Crystal record: CuClI (P-1)

The starting structure is a calculated one from the Alexandria database (agm002055008).

Method
Our DFT code relaxed the cell in r2SCAN, with our DFT code's soft PAW datasets, plane waves to 500 eV, Gaussian smearing of 0.1 eV. That geometry also served for the hybrid HSE06 (our DFT code). A copy was also relaxed with PBEsol (our DFT code) and the machine-learned potential SevenNet-0.

Computing times, on virtual CPUs of a shared AMD EPYC server
Method | k-points | One run
r2SCAN (our DFT code) | 9×7×7 | 78 s on 2 CPUs
r2SCAN (VASP) | 9×7×7 | not given
PBEsol (our DFT code) | 9×7×7 | 91 s on 1 CPU
r2SCAN+D4+SOC (our DFT code) | 9×7×7 | 71 s on 6 CPUs
MS-PBEl (VASP) | 9×7×7 | not given
HSE06 (our DFT code) | 9×7×7 | 67 s on 8 CPUs
HISS (our DFT code) | 9×7×7 | 70 s on 8 CPUs
SevenNet-0 | n/a | under 1 s on 1 CPU
PBEsol+DMFT (w2dynamics) | 8×6×6 | not given
One run is the wall time to compute the 6-atom cell from scratch, at fixed geometry with those k-points, plus any analysis of its bands, orbitals and charges, which differs between methods. DMFT's k-points and times are for primitive cells, which can have fewer atoms, and one run covers its bands and all the iterations of its loop.

The formation energy's elemental references include the I2 molecule. HSE06 tends to make a metal's bands too wide and its moments too large, so a GGA is often nearer to measurement. The density of states is a broadened average over interpolated bands, and can be 20% or more from the value at the Fermi level itself.

Structure
The crystal is triclinic (P-1). Its primitive cell in POSCAR format:
CuClI
1.0
4.2401 -0.1198 0.0114
1.3934 6.367 0.2477
1.8122 2.2834 6.1992
Cl Cu I
2 2 2
Direct
0.0909 0.4727 0.2193
0.9091 0.5273 0.7807
0.2387 0.2657 0.0014
0.7613 0.7343 0.9986
0.4351 0.0529 0.7385
0.5649 0.9471 0.2615

Stability
At 0 K, PBEsol finds no imaginary vibration at the zone centre.

Properties
Property | r2SCAN | HSE06 | PBEsol | SevenNet-0
Formation energy (eV/atom) | −0.509 | n/a | −0.437 | −0.432
Volume per atom (Å³) | 27.64 | n/a | 25.63 | 30.93
Bulk modulus (GPa) | n/a | n/a | 18 | 8
Density of states at E_F (states/eV per atom) | 0.57 | 0.40 | 0.54 | n/a
Shear modulus (GPa) | n/a | n/a | 9 | 3
Debye temperature from elasticity (K) | n/a | n/a | 152 | 98
Highest phonon at Γ (cm⁻¹) | n/a | n/a | 295 | 265

It has no band gap in r2SCAN, and the states at the Fermi level are mainly Cu d and I p. It has none in HSE06 or HISS either. Dynamical mean-field theory (PBEsol+DMFT in w2dynamics; U = 9.4 eV and J = 0.98 eV on Cu d; a static U of 4 eV on Cl p and 3 eV on I p) describes the paramagnet at 600 K. Such results depend on U and J, and some true Mott insulators stay metals. The paramagnet is a Fermi liquid. It has a mass enhancement of 1.0 and no large unscreened d moment.